Relaxed structures: Si3N4

One point defect at a time was put into Si3N4: N vacancy (site 3 of 4); Si vacancy (site 1 of 2); Si vacancy (site 2 of 2). The perfect cell has 28 atoms. Its lattice was held, and the atoms relaxed.

A neutral N vacancy (site 3 of 4) in Si3N4 (P31c), 28-atom cell, spin-polarized, relaxed in PBE (VASP):
27
Lattice="0 0 5.66 7.8092 0 0 3.9046 6.763 0" pbc="T T T"
N 3.937 6.702 0.014
N 7.815 4.507 0.805
Si 9.162 3.457 1.145
Si 6.222 3.864 1.06
Si 8.032 6.203 1.126
N 2.489 0.017 1.339
N 6.57 2.167 1.315
N 2.672 4.604 1.335
N 5.515 4.504 2.552
N 8.932 2.663 2.72
Si 5.497 6.25 2.748
N 8.849 6.434 2.664
N 7.747 0.089 2.83
Si 10.403 5.628 2.772
Si 7.348 1.838 2.873
N 3.957 2.222 3.618
Si 5.363 3.268 3.796
Si 4.127 0.523 3.948
Si 2.351 2.895 3.956
N 2.459 0.034 4.153
N 2.716 4.592 4.159
N 5.142 4.082 5.382
N 4.947 0.267 5.481
N 1.692 2.33 5.5
Si 1.645 0.582 5.603
Si 6.505 1.08 5.612
Si 3.636 4.99 5.587

A neutral Si vacancy (site 2 of 2) in Si3N4 (P31c), 28-atom cell, spin-polarized, relaxed in PBE (VASP):
27
Lattice="0 0 5.66 7.8092 0 0 3.9046 6.763 0" pbc="T T T"
N 7.775 4.463 0.829
Si 9.183 3.464 1.096
Si 6.172 3.803 1.12
Si 8.008 6.177 1.12
N 10.444 4.645 1.321
N 6.368 6.761 1.328
N 6.454 2.148 1.483
N 9.052 2.602 2.622
N 5.54 4.472 2.645
N 8.818 6.434 2.65
Si 7.527 1.739 2.741
N 7.789 0.016 2.805
Si 10.361 5.641 2.754
Si 5.532 6.202 2.752
N 3.967 2.235 3.674
Si 4.136 0.528 3.942
Si 2.365 2.899 3.937
Si 5.289 3.33 3.951
N 2.455 0.071 4.117
N 6.713 2.37 4.11
N 2.7 4.603 4.132
N 4.884 0.084 5.419
N 1.734 2.348 5.473
N 5.041 4.115 5.496
Si 1.657 0.609 5.576
Si 3.566 5.067 5.583
N 3.981 6.727 5.641
